K2InScS4 (P-3m1)

K2InScS4 was built from Rb2YScS4 (P-3m1) by replacing Y by In, then replacing Rb by K.

We optimised the atoms and lattice with plane-wave r2SCAN in our DFT code, keeping the symmetry. For comparison we relaxed it with the hybrid HSE06 (our DFT code) and PBEsol (our DFT code).

Computing times, on virtual CPUs of a shared AMD EPYC server
Method | k-points | One run
r2SCAN (our DFT code) | 8×8×2 | 23 s on 1 CPU
PBEsol (our DFT code) | 8×8×2 | 14 s on 1 CPU
LAK (VASP) | 8×8×2 | not given
r2SCAN-L (VASP) | 8×8×2 | not given
r2SCAN0 (our DFT code) | 6×6×2 | 57 s on 2 CPUs
HSE06 (our DFT code) | 6×6×2 | 43 s on 2 CPUs
One run is the wall time to compute the 8-atom cell from scratch, at fixed geometry with those k-points, plus any analysis of its bands, orbitals and charges, which differs between methods. Semilocal runs correct the energies, forces and stresses of r2SCAN0 (our DFT code) and HSE06 (our DFT code) for a coarse k-mesh, and a single run's time leaves them out.

The formation energy's elemental references include the S8 molecule. The HSE06 k-mesh is coarse, which can put its gap about 0.05 eV off.

data_K2InScS4
_symmetry_space_group_name_H-M 'P-3m1'
_symmetry_Int_Tables_number 164
_cell_length_a 3.857
_cell_length_b 3.857
_cell_length_c 14.596
_cell_angle_alpha 90
_cell_angle_beta 90
_cell_angle_gamma 120
loop_
_atom_site_label
_atom_site_fract_x
_atom_site_fract_y
_atom_site_fract_z
S1 0.6667 0.3333 0.4047
S2 0.6667 0.3333 0.0988
Sc1 0 0 0.5
K1 0.3333 0.6667 0.252
In1 0 0 0

At 0 K, r2SCAN finds no imaginary vibration at the zone centre.

Property | Method and value
Band gap (eV) | r2SCAN gives 2.35, HSE06 gives 3.06, PBEsol gives 1.89
Formation energy (eV/atom) | r2SCAN gives −1.601, HSE06 gives −1.490, PBEsol gives −1.383
Volume per atom (Å³) | r2SCAN gives 23.50, HSE06 gives 23.49, PBEsol gives 22.87
Mean static permittivity | r2SCAN gives 12.5, PBEsol gives 13.5
Bulk modulus (GPa) | HSE06 gives 51, PBEsol gives 50
Harmonic-mean electron mass (m_e) | r2SCAN gives 0.975, HSE06 gives 0.841, PBEsol gives 0.903

In r2SCAN the gap is indirect; the valence edge is mainly S p; the conduction edge is mainly Sc d. r2SCAN0 typically makes a semiconductor's gap 0.7 eV too wide. The hybrid r2SCAN0 in our DFT code disagrees on the band gap, giving 3.99 eV.